Hf4NO (P21/c)

The starting structure is a calculated one from the Alexandria database (agm005848697).

We optimised the atoms and lattice with plane-wave r2SCAN in our DFT code, keeping the symmetry. We then ran the hybrid HSE06 (our DFT code) on the result. For comparison we relaxed it with PBEsol (our DFT code) and the machine-learned potential SevenNet-0.

Computing times, on virtual CPUs of a shared AMD EPYC server
Method | k-points | One run
r2SCAN (our DFT code) | 6×6×6 | 80 s on 2 CPUs
r2SCAN (VASP) | 6×6×6 | not given
PBEsol (our DFT code) | 6×6×6 | 88 s on 2 CPUs
r2SCAN (our DFT code, second run) | 6×6×6 | 69 s on 2 CPUs
mBEEF (VASP) | 6×6×6 | not given
HSE06 (our DFT code) | 6×6×6 | 2.3 min on 12 CPUs
HISS (our DFT code) | 6×6×6 | 68 s on 12 CPUs
SevenNet-0 | n/a | under 1 s on 1 CPU
One run is the wall time to compute the 12-atom cell from scratch, at fixed geometry with those k-points, plus any analysis of its bands, orbitals and charges, which differs between methods.

HSE06 tends to make a metal's bands too wide and its moments too large, so a GGA is often nearer to measurement. The density of states is a broadened average over interpolated bands, and can be 20% or more from the value at the Fermi level itself.

The crystal is monoclinic (P21/c). Its primitive cell in fractional coordinates:
a, b, c = 6.386, 5.096, 6.472 Å; α, β, γ = 90°, 119.57°, 90°
N 0.5 0.5 0.5
N 0.5 0 0
O 0 0.5 0.5
O 0 0 0
Hf 0.1718 0.7467 0.3362
Hf 0.8282 0.2533 0.6638
Hf 0.8282 0.2467 0.1638
Hf 0.1718 0.7533 0.8362
Hf 0.3357 0.2477 0.6653
Hf 0.6643 0.7523 0.3347
Hf 0.6643 0.7477 0.8347
Hf 0.3357 0.2523 0.1653

Property | r2SCAN | HSE06 | PBEsol | SevenNet-0
Formation energy (eV/atom) | −1.616 | n/a | −1.583 | −1.451
Volume per atom (Å³) | 15.27 | n/a | 14.96 | 15.30
Bulk modulus (GPa) | n/a | n/a | 189 | 148
Density of states within 0.4 eV of E_F (states/eV per atom) | 0.41 | 0.33 | 0.46 | n/a
Shear modulus (GPa) | n/a | n/a | 116 | 53
Debye temperature from elasticity (K) | n/a | n/a | 390 | 268
Highest phonon at Γ (cm⁻¹) | n/a | n/a | 541 | 471

It has no band gap in r2SCAN, and the states at the Fermi level are mainly Hf d. It has none in HSE06 or HISS either.

At 0 K, PBEsol finds no imaginary vibration at the zone centre, though SevenNet-0 finds it unstable, with imaginary vibration at the zone centre (down to 127i cm⁻¹).